Relaxed structures: TiS3

One point defect at a time was put into TiS3: S vacancy (site 2 of 3); Ti vacancy; Li interstitial. The perfect cell has 32 atoms. Its lattice was held, and the atoms relaxed.

A neutral Ti vacancy in TiS3 (P21/m), 32-atom cell, relaxed in r2SCAN+D3(BJ):
31
Lattice="-4.9768 6.797 0.0081 -4.9768 -6.797 0.0081 3.8682 0 8.7016" pbc="T T T"
S -5.771 -4.248 1.505
S -5.819 -0.856 1.47
S -0.843 -0.844 1.462
S -5.79 2.549 1.499
S -2.827 2.549 1.525
S -2.845 -4.248 1.557
S -2.87 -0.864 1.605
S -7.846 -0.835 1.613
Ti -1.822 -2.568 3.03
Ti -6.799 0.869 3.038
Ti -1.777 0.868 3.018
Ti -1.777 4.23 3.018
S -4.304 -2.548 3.905
S 0.673 0.849 3.896
S -4.296 0.851 3.908
S -4.296 4.247 3.908
S -1.717 -4.248 4.804
S -6.766 -0.851 4.788
S -1.789 -0.848 4.78
S -1.857 2.549 4.788
Ti -4.284 -0.933 5.605
Ti 0.693 -0.766 5.597
Ti -4.275 2.549 5.633
S -3.282 -2.504 7.164
S -0.269 -2.541 7.246
S -3.241 0.829 7.166
S 1.695 0.804 7.156
S -3.241 4.269 7.166
S -0.244 0.702 7.334
S -5.246 0.842 7.254
S -0.244 4.396 7.334

A neutral Ti vacancy in TiS3 (P21/m), 32-atom cell, relaxed in PBE+D3(BJ):
31
Lattice="-4.8984 6.7531 0.0022 -4.8984 -6.7531 0.0022 3.8175 0 8.611" pbc="T T T"
S -5.677 -4.221 1.422
S -5.728 -0.855 1.388
S -0.83 -0.834 1.386
S -5.684 2.532 1.431
S -2.838 -4.221 1.524
S -2.83 2.532 1.511
S -2.875 -0.855 1.582
S -7.773 -0.833 1.585
Ti -1.792 -2.551 2.976
Ti -6.691 0.863 2.978
Ti -1.749 0.865 2.965
Ti -1.749 4.199 2.965
S -4.24 -2.537 3.845
S 0.658 0.849 3.843
S -4.229 0.842 3.862
S -4.229 4.223 3.862
S -6.652 -0.845 4.746
S -1.754 -0.843 4.744
S -1.68 -4.221 4.761
S -1.788 2.532 4.754
Ti -4.204 -0.919 5.597
Ti 0.694 -0.77 5.595
Ti -4.188 2.532 5.62
S -3.195 -2.651 6.996
S 1.703 0.963 6.994
S -3.13 0.803 7.084
S -3.13 4.262 7.084
S -0.264 -2.516 7.21
S -5.162 0.828 7.212
S -0.223 0.732 7.339
S -0.223 4.333 7.339
